Relaxed structures: Sn8GeSi

In Sn8GeSi, every Ge atom was replaced by C or Pb. Each began in the structure of Sn8GeSi, and the atoms and the lattice relaxed within its symmetry.

Sn8GeSi (I-4), relaxed in r2SCAN+SOC (our DFT code):
{"group": "I-4", "cell": {"a": 10.052, "c": 6.371}, "sites": [["Ge", "2c", 0, 0.5, 0.25], ["Si", "2b", 0, 0, 0.5], ["Sn", "8g", 0.0939, 0.1934, 0.7314], ["Sn", "8g", 0.0955, 0.6966, 0.0147]]}

Sn8GeSi (I-4), relaxed in LDA (CP2K):
{"group": "I-4", "cell": {"a": 9.844, "c": 6.237}, "sites": [["Ge", "2c", 0, 0.5, 0.25], ["Si", "2b", 0, 0, 0.5], ["Sn", "8g", 0.0943, 0.1939, 0.7326], ["Sn", "8g", 0.0958, 0.6969, 0.0137]]}

Sn8CSi (I-4), relaxed in PBEsol (our DFT code):
{"group": "I-4", "cell": {"a": 9.613, "c": 6.158}, "sites": [["C", "2c", 0, 0.5, 0.25], ["Si", "2b", 0, 0, 0.5], ["Sn", "8g", 0.0814, 0.6748, 0.0527], ["Sn", "8g", 0.0953, 0.2033, 0.7321]]}

Sn8CSi (I-4), relaxed in r2SCAN+SOC (our DFT code):
{"group": "I-4", "cell": {"a": 9.661, "c": 6.177}, "sites": [["C", "2c", 0, 0.5, 0.25], ["Si", "2b", 0, 0, 0.5], ["Sn", "8g", 0.0821, 0.6746, 0.051], ["Sn", "8g", 0.0957, 0.2024, 0.7326]]}

Sn8CSi (I-4), relaxed in HSE06 (our DFT code):
{"group": "I-4", "cell": {"a": 9.636, "c": 6.16}, "sites": [["C", "2c", 0, 0.5, 0.25], ["Si", "2b", 0, 0, 0.5], ["Sn", "8g", 0.0819, 0.6743, 0.0515], ["Sn", "8g", 0.0958, 0.2026, 0.7327]]}

Sn8PbSi (I-4), relaxed in PBEsol (our DFT code):
{"group": "I-4", "cell": {"a": 10.205, "c": 6.47}, "sites": [["Pb", "2c", 0, 0.5, 0.25], ["Si", "2b", 0, 0, 0.5], ["Sn", "8g", 0.0941, 0.1885, 0.731], ["Sn", "8g", 0.1022, 0.708, 0.9946]]}

Sn8PbSi (I-4), relaxed in r2SCAN+SOC (our DFT code):
{"group": "I-4", "cell": {"a": 10.243, "c": 6.49}, "sites": [["Pb", "2c", 0, 0.5, 0.25], ["Si", "2b", 0, 0, 0.5], ["Sn", "8g", 0.0939, 0.1887, 0.7315], ["Sn", "8g", 0.1022, 0.7074, 0.9953]]}

Sn8PbSi (I-4), relaxed in HSE06 (our DFT code):
{"group": "I-4", "cell": {"a": 10.23, "c": 6.48}, "sites": [["Pb", "2c", 0, 0.5, 0.25], ["Si", "2b", 0, 0, 0.5], ["Sn", "8g", 0.0939, 0.1888, 0.7318], ["Sn", "8g", 0.1023, 0.7074, 0.9952]]}

Sn8PbSi (I-4), relaxed in LDA (CP2K):
{"group": "I-4", "cell": {"a": 10.008, "c": 6.337}, "sites": [["Pb", "2c", 0, 0.5, 0.25], ["Si", "2b", 0, 0, 0.5], ["Sn", "8g", 0.0944, 0.1898, 0.7328], ["Sn", "8g", 0.1017, 0.7065, 0.9965]]}

Sn8PbSi (I-4), held on the lattice of Sn8GeSi, relaxed in r2SCAN (our DFT code):
{"group": "I-4", "cell": {"a": 10.056, "c": 6.372}, "sites": [["Pb", "2c", 0, 0.5, 0.25], ["Si", "2b", 0, 0, 0.5], ["Sn", "8g", 0.0942, 0.1887, 0.7307], ["Sn", "8g", 0.1019, 0.708, 0.9946]]}

Sn8PbSi (I-4), held on the lattice of Sn8GeSi, relaxed in PBEsol (our DFT code):
{"group": "I-4", "cell": {"a": 10.018, "c": 6.349}, "sites": [["Pb", "2c", 0, 0.5, 0.25], ["Si", "2b", 0, 0, 0.5], ["Sn", "8g", 0.0945, 0.1886, 0.7301], ["Sn", "8g", 0.1016, 0.7083, 0.9943]]}

Sn8PbSi (I-4), held on the lattice of Sn8GeSi, relaxed in r2SCAN+SOC (our DFT code):
{"group": "I-4", "cell": {"a": 10.052, "c": 6.371}, "sites": [["Pb", "2c", 0, 0.5, 0.25], ["Si", "2b", 0, 0, 0.5], ["Sn", "8g", 0.0942, 0.1888, 0.7308], ["Sn", "8g", 0.1018, 0.7077, 0.9951]]}

Sn8PbSi (I-4), held on the lattice of Sn8GeSi, relaxed in HSE06 (our DFT code):
{"group": "I-4", "cell": {"a": 10.042, "c": 6.363}, "sites": [["Pb", "2c", 0, 0.5, 0.25], ["Si", "2b", 0, 0, 0.5], ["Sn", "8g", 0.0942, 0.1888, 0.731], ["Sn", "8g", 0.1019, 0.7077, 0.995]]}
